Hexagonal MgSc2B6 from first principles

The starting structure is a calculated one from the Alexandria database (agm005607223).

r2SCAN: meta-GGA DFT (our DFT code), gave the structure
PBEsol: plane-wave DFT (our DFT code), relaxed for itself
PET-OMat-S: machine-learned potential, relaxed for itself

Computing times, on virtual CPUs of a shared AMD EPYC server
Method | k-points | One run
r2SCAN (our DFT code) | 7×7×9 | 18 s on 1 CPU
r2SCAN (VASP) | 7×7×9 | not given
PBEsol (our DFT code) | 7×7×9 | 13 s on 1 CPU
mBEEF (VASP) | 7×7×9 | not given
r2SCAN (our DFT code, second run) | 7×7×9 | 13 s on 1 CPU
HSE06 (our DFT code) | 7×7×9 | 28 s on 4 CPUs
HSEsol (our DFT code) | 7×7×9 | 27 s on 4 CPUs
PET-OMat-S | n/a | under 1 s on 1 CPU
One run is the wall time to compute the 9-atom cell from scratch, at fixed geometry with those k-points, plus any analysis of its bands, orbitals and charges, which differs between methods.

The density of states is a broadened average over interpolated bands, and can be 20% or more from the value at the Fermi level itself.

The crystal is hexagonal (P6/mmm). Its primitive cell in extended XYZ format, in Å:
9
Lattice="5.4045 0 0 -2.7023 4.6805 0 0 0 3.5182" pbc="T T T"
B 1.81 0 1.759
B 3.594 0 1.759
B 0.905 1.568 1.759
B 1.797 3.113 1.759
B -0.905 1.568 1.759
B -1.797 3.113 1.759
Mg 0 0 0
Sc 0 3.12 0
Sc 2.702 1.56 0

At 0 K, PBEsol finds no imaginary vibration at the zone centre.

Property | Method and value
Formation energy (eV/atom) | r2SCAN gives −0.675, PBEsol gives −0.642, PET-OMat-S gives −0.595
Volume per atom (Å³) | r2SCAN gives 9.89, PBEsol gives 9.71, PET-OMat-S gives 9.91
Bulk modulus (GPa) | PBEsol gives 184, PET-OMat-S gives 172
Density of states at E_F (states/eV per atom) | r2SCAN gives 0.19, PBEsol gives 0.24
Shear modulus (GPa) | PBEsol gives 180, PET-OMat-S gives 173
Debye temperature from elasticity (K) | PBEsol gives 1111, PET-OMat-S gives 1094
Highest phonon at Γ (cm⁻¹) | PBEsol gives 777, PET-OMat-S gives 773

It has no band gap in r2SCAN, and the states at the Fermi level are mainly B p and Sc d. It has none in HSE06 or HSEsol either.